Crystal record: CsRbHfF4Br2 (Cm)

CsRbHfF4Br2 was derived from Cs2HfF4Cl2 (C2/m) by replacing Cl by Br, then making a 1 + 1 superlattice of Cs and Rb (100) planes (on the ordered crystal's own axes).

VASP relaxed the cell in r2SCAN, with PBE PAW potentials (F, Br, Rb_sv, Cs_sv, Hf_pv), a 520 eV cutoff, Gaussian smearing of 0.02 eV. A copy was also relaxed with the hybrid HSE06 (VASP) and PBEsol (GPAW).

Computing times, on virtual CPUs of a shared Intel Xeon server
Method | k-points | One run
r2SCAN (VASP) | 5×4×4 | not given
r2SCAN (GPAW) | 5×4×4 | 11 min on 8 CPUs
PBEsol (GPAW) | 5×4×4 | 3.6 min on 2 CPUs
rSCAN (GPAW) | 5×4×4 | 12 min on 8 CPUs
TM (VASP) | 5×4×4 | not given
HSE06 (VASP) | 3×3×3 | not given
M06-SX (VASP) | 3×3×3 | not given
One run is the wall time to compute the 9-atom cell from scratch, at fixed geometry with those k-points, plus any analysis of its bands, orbitals and charges, which differs between methods. Semilocal runs correct the energies, forces and stresses of HSE06 (VASP) for a coarse k-mesh, and a single run's time leaves them out.

The formation energy's elemental references include the Br2 molecule. The HSE06 k-mesh is coarse, which can put its gap about 0.05 eV off.

Property | r2SCAN | HSE06 | PBEsol
Band gap (eV) | 5.55 | 6.12 | 4.90
Formation energy (eV/atom) | −3.158 | −3.026 | −2.871
Volume per atom (Å³) | 26.72 | 28.48 | 26.39
Harmonic-mean electron mass (m_e) | 2.563 | n/a | 1.368

In r2SCAN the gap is nearly direct; the valence edge is mainly Br p; the conduction edge is mainly Hf d.

At 0 K, the machine-learned potential PET-MAD-S 1.6+D3(BJ) finds no imaginary vibration in a supercell of 72 atoms.

The crystal is monoclinic (Cm). Its primitive cell in JSON:
{"lattice_angstrom": [[5.4124, 0.0, 0.0274], [0.0, 6.3782, 0.0], [0.2982, 3.1891, 6.9664]], "species": ["F", "F", "F", "F", "Br", "Br", "Rb", "Cs", "Hf"], "fractional": [[0.7644, 0.1987, 0.0576], [0.2475, 0.8132, 0.9306], [0.2475, 0.2562, 0.9306], [0.7644, 0.7437, 0.0576], [0.1204, 0.8176, 0.3649], [0.8551, 0.1808, 0.6385], [0.6047, 0.6244, 0.7512], [0.3929, 0.3639, 0.2722], [0.003, 0.0016, 0.9969]]}